Relaxed structures: AsSb5

Biaxial strain was applied to AsSb5 in the (001) plane. Positive strain is tensile. Indices refer to the conventional cell of the ordered crystal (Cm). The atoms and the rest of the lattice relaxed, so that the only stress is the imposed one.

AsSb5 (Cm), -0.8% biaxial strain in the (001) plane, relaxed in r2SCAN+D3(BJ) (VASP):
{"group": "Cm", "cell": {"a": 12.001, "b": 4.078, "c": 8.773, "beta": 118.55}, "sites": [["As", "2a", 0.0118, 0, 0.9859], ["Sb", "2a", 0.0852, 0.5, 0.2163], ["Sb", "2a", 0.2232, 0, 0.6315], ["Sb", "2a", 0.2634, 0.5, 0.8818], ["Sb", "2a", 0.3707, 0, 0.2744], ["Sb", "2a", 0.4575, 0.5, 0.5336]]}

AsSb5 (Cm), -0.8% biaxial strain in the (001) plane, relaxed in rev-vdW-DF2 (VASP):
{"group": "Cm", "cell": {"a": 11.923, "b": 4.172, "c": 8.451, "beta": 118.74}, "sites": [["As", "2a", 0.4825, 0.5, 0.016], ["Sb", "2a", 0.0467, 0, 0.4622], ["Sb", "2a", 0.1365, 0.5, 0.7356], ["Sb", "2a", 0.2345, 0, 0.1128], ["Sb", "2a", 0.2788, 0.5, 0.376], ["Sb", "2a", 0.4091, 0, 0.7738]]}

AsSb5 (Cm), -1.6% biaxial strain in the (001) plane, relaxed in r2SCAN+D3(BJ) (VASP):
{"group": "Cm", "cell": {"a": 11.904, "b": 4.045, "c": 8.808, "beta": 117.86}, "sites": [["As", "2a", 0.0113, 0, 0.9842], ["Sb", "2a", 0.0852, 0.5, 0.2133], ["Sb", "2a", 0.2246, 0, 0.633], ["Sb", "2a", 0.2618, 0.5, 0.8817], ["Sb", "2a", 0.3713, 0, 0.2769], ["Sb", "2a", 0.4575, 0.5, 0.5345]]}

AsSb5 (Cm), -1.6% biaxial strain in the (001) plane, relaxed in rev-vdW-DF2 (VASP):
{"group": "Cm", "cell": {"a": 11.827, "b": 4.139, "c": 8.482, "beta": 118.06}, "sites": [["As", "2a", 0.0168, 0, 0.9821], ["Sb", "2a", 0.0909, 0.5, 0.2232], ["Sb", "2a", 0.2229, 0, 0.6257], ["Sb", "2a", 0.2639, 0.5, 0.8874], ["Sb", "2a", 0.3639, 0, 0.2667], ["Sb", "2a", 0.4535, 0.5, 0.5385]]}

AsSb5 (Cm), -2.4% biaxial strain in the (001) plane, relaxed in r2SCAN+D3(BJ) (VASP):
{"group": "Cm", "cell": {"a": 11.804, "b": 4.012, "c": 8.838, "beta": 117.13}, "sites": [["As", "2a", 0.0107, 0, 0.9823], ["Sb", "2a", 0.0855, 0.5, 0.2102], ["Sb", "2a", 0.2259, 0, 0.6346], ["Sb", "2a", 0.2603, 0.5, 0.8818], ["Sb", "2a", 0.3721, 0, 0.2793], ["Sb", "2a", 0.4574, 0.5, 0.5354]]}

AsSb5 (Cm), -2.4% biaxial strain in the (001) plane, relaxed in rev-vdW-DF2 (VASP):
{"group": "Cm", "cell": {"a": 11.729, "b": 4.105, "c": 8.511, "beta": 117.23}, "sites": [["As", "2a", 0.0156, 0, 0.9792], ["Sb", "2a", 0.0912, 0.5, 0.2191], ["Sb", "2a", 0.2243, 0, 0.6279], ["Sb", "2a", 0.2621, 0.5, 0.8881], ["Sb", "2a", 0.3651, 0, 0.2696], ["Sb", "2a", 0.4535, 0.5, 0.5397]]}

AsSb5 (Cm), -2.4% biaxial strain in the (001) plane, other dimensions held, relaxed in r2SCAN+D3(BJ) (VASP):
{"group": "Cm", "cell": {"a": 11.808, "b": 4.012, "c": 8.686, "beta": 118.65}, "sites": [["As", "2a", 0.0145, 0, 0.9859], ["Sb", "2a", 0.0883, 0.5, 0.2203], ["Sb", "2a", 0.224, 0, 0.6296], ["Sb", "2a", 0.2626, 0.5, 0.8829], ["Sb", "2a", 0.3673, 0, 0.2704], ["Sb", "2a", 0.4551, 0.5, 0.5345]]}

AsSb5 (Cm), -2.4% biaxial strain in the (001) plane, other dimensions held, relaxed in rev-vdW-DF2 (VASP):
{"group": "Cm", "cell": {"a": 11.731, "b": 4.105, "c": 8.372, "beta": 118.76}, "sites": [["As", "2a", 0.0184, 0, 0.9827], ["Sb", "2a", 0.0936, 0.5, 0.2291], ["Sb", "2a", 0.2235, 0, 0.6227], ["Sb", "2a", 0.2629, 0.5, 0.8878], ["Sb", "2a", 0.3608, 0, 0.2614], ["Sb", "2a", 0.4527, 0.5, 0.5399]]}
